Relaxed structures: CuRuAl2

In CuRuAl2, every Al atom was replaced by Si, Ti, Nb or Ta. Each began in the structure of CuRuAl2, and the atoms and the lattice relaxed within its symmetry.

CuRuAl2 (P4/mmm), relaxed in r2SCAN (VASP):
{"group": "P4/mmm", "cell": {"a": 3.016, "c": 17.334}, "sites": [["Al", "2h", 0.5, 0.5, 0.0836], ["Al", "2h", 0.5, 0.5, 0.2527], ["Al", "2h", 0.5, 0.5, 0.4155], ["Cu", "1a", 0, 0, 0], ["Cu", "2g", 0, 0, 0.1641], ["Ru", "1b", 0, 0, 0.5], ["Ru", "2g", 0, 0, 0.3272]]}

CuRuAl2 (P4/mmm), relaxed in PBEsol (Quantum ESPRESSO):
{"group": "P4/mmm", "cell": {"a": 3.011, "c": 17.277}, "sites": [["Al", "2h", 0.5, 0.5, 0.0836], ["Al", "2h", 0.5, 0.5, 0.2523], ["Al", "2h", 0.5, 0.5, 0.4154], ["Cu", "1a", 0, 0, 0], ["Cu", "2g", 0, 0, 0.1642], ["Ru", "1b", 0, 0, 0.5], ["Ru", "2g", 0, 0, 0.3274]]}

CuRuSi2 (P4/mmm), unstable to distortion according to a learned potential, relaxed in PBEsol (Quantum ESPRESSO):
{"group": "P4/mmm", "cell": {"a": 2.935, "c": 17.563}, "sites": [["Cu", "1a", 0, 0, 0], ["Cu", "2g", 0, 0, 0.1751], ["Ru", "1b", 0, 0, 0.5], ["Ru", "2g", 0, 0, 0.334], ["Si", "2h", 0.5, 0.5, 0.0892], ["Si", "2h", 0.5, 0.5, 0.255], ["Si", "2h", 0.5, 0.5, 0.4181]]}

CuRuTi2 (P4/mmm), relaxed in r2SCAN (VASP):
{"group": "P4/mmm", "cell": {"a": 3.066, "c": 18.38}, "sites": [["Cu", "1a", 0, 0, 0], ["Cu", "2g", 0, 0, 0.1679], ["Ru", "1b", 0, 0, 0.5], ["Ru", "2g", 0, 0, 0.332], ["Ti", "2h", 0.5, 0.5, 0.0838], ["Ti", "2h", 0.5, 0.5, 0.2501], ["Ti", "2h", 0.5, 0.5, 0.4165]]}

CuRuTi2 (P4/mmm), relaxed in PBEsol (Quantum ESPRESSO):
{"group": "P4/mmm", "cell": {"a": 3.041, "c": 18.215}, "sites": [["Cu", "1a", 0, 0, 0], ["Cu", "2g", 0, 0, 0.1677], ["Ru", "1b", 0, 0, 0.5], ["Ru", "2g", 0, 0, 0.332], ["Ti", "2h", 0.5, 0.5, 0.0837], ["Ti", "2h", 0.5, 0.5, 0.2501], ["Ti", "2h", 0.5, 0.5, 0.4164]]}

CuRuNb2 (P4/mmm), unstable to distortion according to a learned potential, relaxed in r2SCAN (VASP) (doubtful):
{"group": "P4/mmm", "cell": {"a": 3.248, "c": 17.444}, "sites": [["Cu", "1a", 0, 0, 0], ["Cu", "2g", 0, 0, 0.1615], ["Nb", "2h", 0.5, 0.5, 0.0799], ["Nb", "2h", 0.5, 0.5, 0.2412], ["Nb", "2h", 0.5, 0.5, 0.4126], ["Ru", "1b", 0, 0, 0.5], ["Ru", "2g", 0, 0, 0.327]]}

CuRuNb2 (P4/mmm), unstable to distortion according to a learned potential, relaxed in PBEsol (Quantum ESPRESSO):
{"group": "P4/mmm", "cell": {"a": 3.237, "c": 17.179}, "sites": [["Cu", "1a", 0, 0, 0], ["Cu", "2g", 0, 0, 0.1614], ["Nb", "2h", 0.5, 0.5, 0.0795], ["Nb", "2h", 0.5, 0.5, 0.2413], ["Nb", "2h", 0.5, 0.5, 0.4123], ["Ru", "1b", 0, 0, 0.5], ["Ru", "2g", 0, 0, 0.3268]]}

CuRuTa2 (P4/mmm), unstable to distortion according to a learned potential, relaxed in PBEsol (Quantum ESPRESSO):
{"group": "P4/mmm", "cell": {"a": 3.203, "c": 17.549}, "sites": [["Cu", "1a", 0, 0, 0], ["Cu", "2g", 0, 0, 0.1614], ["Ru", "1b", 0, 0, 0.5], ["Ru", "2g", 0, 0, 0.3279], ["Ta", "2h", 0.5, 0.5, 0.0803], ["Ta", "2h", 0.5, 0.5, 0.2424], ["Ta", "2h", 0.5, 0.5, 0.4132]]}

CuRuSi2 (P4/mmm), held on the lattice of CuRuAl2, relaxed in r2SCAN (VASP):
{"group": "P4/mmm", "cell": {"a": 3.016, "c": 17.334}, "sites": [["Cu", "1a", 0, 0, 0], ["Cu", "2g", 0, 0, 0.1717], ["Ru", "1b", 0, 0, 0.5], ["Ru", "2g", 0, 0, 0.3316], ["Si", "2h", 0.5, 0.5, 0.0927], ["Si", "2h", 0.5, 0.5, 0.2528], ["Si", "2h", 0.5, 0.5, 0.4172]]}

CuRuSi2 (P4/mmm), held on the lattice of CuRuAl2, relaxed in PBEsol (Quantum ESPRESSO):
{"group": "P4/mmm", "cell": {"a": 3.011, "c": 17.275}, "sites": [["Cu", "1a", 0, 0, 0], ["Cu", "2g", 0, 0, 0.1708], ["Ru", "1b", 0, 0, 0.5], ["Ru", "2g", 0, 0, 0.3316], ["Si", "2h", 0.5, 0.5, 0.0893], ["Si", "2h", 0.5, 0.5, 0.2527], ["Si", "2h", 0.5, 0.5, 0.4171]]}
